Relaxed structures: Al6AsSb5

In Al6AsSb5, one Al atom in 24 (site 2 of 4) was replaced by Mg or Sn. All runs used one cell of 48 atoms, in which the atoms and the lattice relaxed.

Al6AsSb5 (Pmm2), relaxed in HSE06:
{"group": "Pmm2", "cell": {"a": 4.304, "b": 12.924, "c": 6.082}, "sites": [["Al", "1b", 0, 0.5, 0.9726], ["Al", "1c", 0.5, 0, 0.5054], ["Al", "2g", 0, 0.1693, 0.0051], ["Al", "2h", 0.5, 0.3452, 0.5068], ["As", "1d", 0.5, 0.5, 0.7499], ["Sb", "1a", 0, 0, 0.2515], ["Sb", "2g", 0, 0.34, 0.2489], ["Sb", "2h", 0.5, 0.1719, 0.7495]]}

Mg substituting for Al (site 2 of 4) in Al6AsSb5 (Pmm2), 1 in 24, relaxed in r2SCAN:
{"group": "Amm2", "cell": {"a": 13.011, "b": 17.205, "c": 12.185}, "sites": [["Al", "2a", 0, 0, 0.3712], ["Al", "4c", 0.3454, 0, 0.3709], ["Al", "4c", 0.3462, 0, 0.8693], ["Al", "4d", 0, 0.2498, 0.3738], ["Al", "4e", 0.5, 0.1245, 0.6378], ["Al", "4e", 0.5, 0.125, 0.1387], ["Al", "8f", 0.1694, 0.1265, 0.1234], ["Al", "8f", 0.1714, 0.1244, 0.621], ["Al", "8f", 0.3466, 0.2487, 0.871], ["As", "2b", 0.5, 0, 0.2501], ["As", "2b", 0.5, 0, 0.7498], ["As", "4e", 0.5, 0.2492, 0.749], ["Mg", "2a", 0, 0, 0.8696], ["Sb", "4c", 0.1721, 0, 0.2504], ["Sb", "4c", 0.1779, 0, 0.7475], ["Sb", "4d", 0, 0.124, 0.5008], ["Sb", "4d", 0, 0.1284, 0.0053], ["Sb", "8f", 0.1726, 0.2485, 0.7525], ["Sb", "8f", 0.3399, 0.1243, 0.0014], ["Sb", "8f", 0.341, 0.1259, 0.4988]]}

Mg substituting for Al (site 2 of 4) in Al6AsSb5 (Pmm2), 1 in 24, relaxed in PBEsol:
{"group": "Amm2", "cell": {"a": 12.968, "b": 17.15, "c": 12.152}, "sites": [["Al", "2a", 0, 0, 0.371], ["Al", "4c", 0.3454, 0, 0.371], ["Al", "4c", 0.3462, 0, 0.8697], ["Al", "4d", 0, 0.25, 0.3738], ["Al", "4e", 0.5, 0.1244, 0.6378], ["Al", "4e", 0.5, 0.125, 0.139], ["Al", "8f", 0.1693, 0.1267, 0.1237], ["Al", "8f", 0.1716, 0.1245, 0.6208], ["Al", "8f", 0.3468, 0.2485, 0.8711], ["As", "2b", 0.5, 0, 0.2499], ["As", "2b", 0.5, 0, 0.7497], ["As", "4e", 0.5, 0.2491, 0.7484], ["Mg", "2a", 0, 0, 0.869], ["Sb", "4c", 0.1722, 0, 0.2503], ["Sb", "4c", 0.1781, 0, 0.7473], ["Sb", "4d", 0, 0.1241, 0.5008], ["Sb", "4d", 0, 0.1281, 0.0052], ["Sb", "8f", 0.1727, 0.2483, 0.7528], ["Sb", "8f", 0.3399, 0.1243, 0.0016], ["Sb", "8f", 0.3412, 0.126, 0.4985]]}

Mg substituting for Al (site 2 of 4) in Al6AsSb5 (Pmm2), 1 in 24, relaxed in HSE06:
{"group": "Amm2", "cell": {"a": 12.988, "b": 17.197, "c": 12.18}, "sites": [["Al", "2a", 0, 0, 0.3713], ["Al", "4c", 0.3453, 0, 0.3711], ["Al", "4c", 0.346, 0, 0.8694], ["Al", "4d", 0, 0.2497, 0.3736], ["Al", "4e", 0.5, 0.1245, 0.6376], ["Al", "4e", 0.5, 0.125, 0.1384], ["Al", "8f", 0.1695, 0.1264, 0.1235], ["Al", "8f", 0.1714, 0.1245, 0.6209], ["Al", "8f", 0.3464, 0.2488, 0.8711], ["As", "2b", 0.5, 0, 0.2501], ["As", "2b", 0.5, 0, 0.7498], ["As", "4e", 0.5, 0.2493, 0.749], ["Mg", "2a", 0, 0, 0.8697], ["Sb", "4c", 0.172, 0, 0.2504], ["Sb", "4c", 0.1779, 0, 0.7474], ["Sb", "4d", 0, 0.124, 0.5008], ["Sb", "4d", 0, 0.1288, 0.0056], ["Sb", "8f", 0.1725, 0.2485, 0.7524], ["Sb", "8f", 0.3398, 0.1243, 0.0013], ["Sb", "8f", 0.3409, 0.1258, 0.4988]]}

Sn substituting for Al (site 2 of 4) in Al6AsSb5 (Pmm2), 1 in 24, relaxed in r2SCAN:
{"group": "Amm2", "cell": {"a": 13.08, "b": 17.241, "c": 12.162}, "sites": [["Al", "2a", 0, 0, 0.3726], ["Al", "4c", 0.3458, 0, 0.3711], ["Al", "4c", 0.3508, 0, 0.8731], ["Al", "4d", 0, 0.2486, 0.3723], ["Al", "4e", 0.5, 0.1247, 0.6377], ["Al", "4e", 0.5, 0.1253, 0.1398], ["Al", "8f", 0.1716, 0.1251, 0.1243], ["Al", "8f", 0.172, 0.1264, 0.6201], ["Al", "8f", 0.3469, 0.249, 0.8706], ["As", "2b", 0.5, 0, 0.2505], ["As", "2b", 0.5, 0, 0.7489], ["As", "4e", 0.5, 0.2489, 0.7493], ["Sb", "4c", 0.1721, 0, 0.2518], ["Sb", "4c", 0.189, 0, 0.7433], ["Sb", "4d", 0, 0.1242, 0.5015], ["Sb", "4d", 0, 0.1301, 0.007], ["Sb", "8f", 0.1725, 0.2495, 0.752], ["Sb", "8f", 0.3409, 0.125, 0.0019], ["Sb", "8f", 0.3414, 0.1258, 0.4988], ["Sn", "2a", 0, 0, 0.8635]]}

Sn substituting for Al (site 2 of 4) in Al6AsSb5 (Pmm2), 1 in 24, relaxed in PBEsol:
{"group": "Amm2", "cell": {"a": 13.013, "b": 17.187, "c": 12.136}, "sites": [["Al", "2a", 0, 0, 0.3717], ["Al", "4c", 0.346, 0, 0.371], ["Al", "4c", 0.3501, 0, 0.8732], ["Al", "4d", 0, 0.2485, 0.3704], ["Al", "4e", 0.5, 0.1249, 0.6388], ["Al", "4e", 0.5, 0.1251, 0.1406], ["Al", "8f", 0.1712, 0.1268, 0.6199], ["Al", "8f", 0.1723, 0.125, 0.1245], ["Al", "8f", 0.347, 0.2494, 0.8706], ["As", "2b", 0.5, 0, 0.2503], ["As", "2b", 0.5, 0, 0.7486], ["As", "4e", 0.5, 0.2493, 0.749], ["Sb", "4c", 0.1723, 0, 0.2519], ["Sb", "4c", 0.1859, 0, 0.7435], ["Sb", "4d", 0, 0.1244, 0.5004], ["Sb", "4d", 0, 0.1308, 0.0072], ["Sb", "8f", 0.173, 0.2496, 0.7519], ["Sb", "8f", 0.3412, 0.1252, 0.0015], ["Sb", "8f", 0.3415, 0.1255, 0.4994], ["Sn", "2a", 0, 0, 0.8663]]}

Sn substituting for Al (site 2 of 4) in Al6AsSb5 (Pmm2), 1 in 24, relaxed in HSE06:
{"group": "Amm2", "cell": {"a": 13.009, "b": 17.244, "c": 12.186}, "sites": [["Al", "2a", 0, 0, 0.3724], ["Al", "4c", 0.3454, 0, 0.3715], ["Al", "4c", 0.349, 0, 0.8729], ["Al", "4d", 0, 0.2485, 0.3716], ["Al", "4e", 0.5, 0.1247, 0.638], ["Al", "4e", 0.5, 0.125, 0.1397], ["Al", "8f", 0.1714, 0.1267, 0.6198], ["Al", "8f", 0.1718, 0.1254, 0.1248], ["Al", "8f", 0.3469, 0.249, 0.8712], ["As", "2b", 0.5, 0, 0.2507], ["As", "2b", 0.5, 0, 0.7495], ["As", "4e", 0.5, 0.2491, 0.749], ["Sb", "4c", 0.172, 0, 0.2512], ["Sb", "4c", 0.1863, 0, 0.7418], ["Sb", "4d", 0, 0.1244, 0.5002], ["Sb", "4d", 0, 0.1317, 0.0079], ["Sb", "8f", 0.1728, 0.2493, 0.7518], ["Sb", "8f", 0.3407, 0.1249, 0.0015], ["Sb", "8f", 0.3412, 0.1257, 0.4989], ["Sn", "2a", 0, 0, 0.8679]]}
